Computed properties of Hf2MoPd (Fm-3m)

The starting structure is a calculated one from the Alexandria database (agm002162921).

How was it computed?
Our DFT code relaxed the cell in r2SCAN, with our DFT code's soft PAW datasets, plane waves to 500 eV, Gaussian smearing of 0.1 eV. A copy was also relaxed with PBEsol (our DFT code).

Computing times, on virtual CPUs of a shared AMD EPYC server
Method | k-points | One run
r2SCAN (our DFT code) | 9×9×9 | 24 s on 1 CPU
PBEsol (our DFT code) | 9×9×9 | 15 s on 1 CPU
OFR2 (VASP) | 9×9×9 | not given
MS2 (VASP) | 9×9×9 | not given
HSE06 (our DFT code) | 7×7×7 | 34 s on 4 CPUs
RPA@r2SCAN (VASP) | n/a | not given
One run is the wall time to compute the 4-atom cell from scratch, at fixed geometry with those k-points, plus any analysis of its bands, orbitals and charges, which differs between methods. The RPA's time for a cell covers about twenty starts of its program, on the primitive cell and several k-meshes, which count as one run.

The plasma energy is the unscreened one, from the bands' slopes on the Fermi surface, which was sampled on a fine grid of its own, and not on the k-mesh. It is not the plasmon's energy, which is shifted by transitions between bands. Among metals that have been measured, Drude fits to optical data mostly come within 10% of such values for simple and noble metals. They are up to about 40% lower for transition metals and their compounds, and lower still for strongly correlated ones. Spin-orbit coupling can matter with Hf: in tests on metals with 5d elements, it lowered the plasma energy by 5% typically and 17% at most. The resistivity is only the part that phonons cause in a perfect, ordered crystal, by the Boltzmann equation with harmonic phonons and no thermal expansion. ABINIT's is scaled to our DFT code's PBEsol plasma energy. In tests, half of 74 compounds measured 1.1 to 2 times r2SCAN's value, or 1.2 to 2.1 times PBEsol's, in part from their defects. A quarter measured more, carbides often several times as much, and a few about a third less than was computed. Spin-orbit coupling is left out, and can matter with Hf: in tests with Ta, W, Re, Ir and Pt, leaving it out put the resistivity 4 to 36% low.

Where are the atoms?
{"space_group": "Fm-3m (No. 225)", "abc_angstrom": [6.584, 6.584, 6.584], "angles": [90, 90, 90], "sites": [["Mo", "4a", 0, 0, 0], ["Pd", "4b", 0, 0, 0.5], ["Hf", "8c", 0.25, 0.25, 0.25]]}

What does the calculation predict?
Formation energy (eV/atom): r2SCAN gives −0.411, PBEsol gives −0.418
Volume per atom (Å³): r2SCAN gives 17.84, PBEsol gives 17.43
Resistivity from phonons at 300 K (mean over directions), in μΩ cm: r2SCAN gives 11.2, PBEsol gives 9.7
Drude plasma energy (mean over directions), in eV: r2SCAN gives 3.73, PBEsol gives 3.73

It has no band gap in r2SCAN, and the states at the Fermi level are mainly Hf d and Mo d. It has none in HSE06 either.

What is known of its stability?
At 0 K, r2SCAN finds no imaginary vibration in a supercell of 256 atoms. The RPA's numerical error is about 5 meV per atom in a crystal with a clear gap and 15 in one without, or at times three times that, so it doesn't resolve smaller differences. In RPA@r2SCAN (VASP), at the r2SCAN geometry, this crystal's formation energy from the elements is −0.412 eV/atom.